Relaxed structures: NbS2

Sheets with different numbers of (0001) layers were taken from layered NbS2, stacked as in the bulk. Each sheet stands free in vacuum, and its atoms and in-plane lattice relaxed.

A sheet of NbS2 (R3m), 4 layers, relaxed in PBE+D3(BJ) (GPAW):
12
Lattice="3.2996 0 0 -1.6498 2.8575 0 0 0 33.7641" pbc="T T F"
S 0 1.905 6.432
Nb 0 0 8.005
S 0 1.905 9.569
S 0 0 12.361
Nb 1.65 0.952 13.923
S 0 0 15.493
S 1.65 0.952 18.272
Nb 0 1.905 19.833
S 1.65 0.952 21.404
S 0 1.905 24.191
Nb 0 0 25.751
S 0 1.905 27.33
